Y4SiO8 (C2/m)

The starting structure is that of Ga4GeO8 (C2/m), with Ge replaced by Si and Ga replaced by Y.

Method
r2SCAN: meta-GGA DFT (VASP), gave the structure
HSE06@PBE: hybrid DFT (GPAW), at the r2SCAN geometry
PBEsol: plane-wave DFT (VASP), relaxed for itself
SevenNet-l3i5: machine-learned potential, relaxed for itself

Computing times, on virtual CPUs of a shared Intel Xeon server
Method | k-points | One run
r2SCAN (VASP) | 7×7×7 | not given
PBEsol (VASP) | 7×7×7 | not given
mBJ (VASP) | 7×7×7 | not given
HSE06@PBE (GPAW) | 4×4×4 | 31 min on 8 CPUs
SevenNet-l3i5 | n/a | under 1 s on 1 CPU
One run is the wall time to compute the 13-atom cell from scratch, at fixed geometry with those k-points, plus any analysis of its bands, orbitals and charges, which differs between methods.

A machine-learned potential finds that this structure, once disturbed, distorts and gains at least 153 meV per atom.

Structure
Monoclinic, C2/m (No. 12), with a = 13.713 Å, b = 3.328 Å, c = 9.832 Å, β = 127.7°
O 4i (0.1234, 0, 0.728), 4i (0.5968, 0, 0.020), 4i (0.3416, 0, 0.506), 4i (0.0788, 0, 0.212)
Si 2a (0, 0, 0)
Y 4i (0.4652, 0, 0.255), 4i (0.2563, 0, 0.672)

Si has 6 O at 1.66 to 2.06 Å.

Stability
At 0 K, SevenNet-l3i5 finds it unstable, with imaginary vibration at the zone centre (down to 414i cm⁻¹).

Properties
Property | Method and value
Band gap (eV) | r2SCAN gives 4.05, HSE06@PBE gives 5.15, PBEsol gives 3.45
Formation energy (eV/atom) | r2SCAN gives −3.520, PBEsol gives −3.332, SevenNet-l3i5 gives −3.175
Volume per atom (Å³) | r2SCAN gives 13.66, PBEsol gives 13.45, SevenNet-l3i5 gives 14.06
Harmonic-mean electron mass (m_e) | r2SCAN gives 0.565, PBEsol gives 0.557

In r2SCAN the gap is indirect; the valence edge is mainly O p. mBJ in the program VASP disagrees on the harmonic-mean electron mass, giving 1.520 m_e.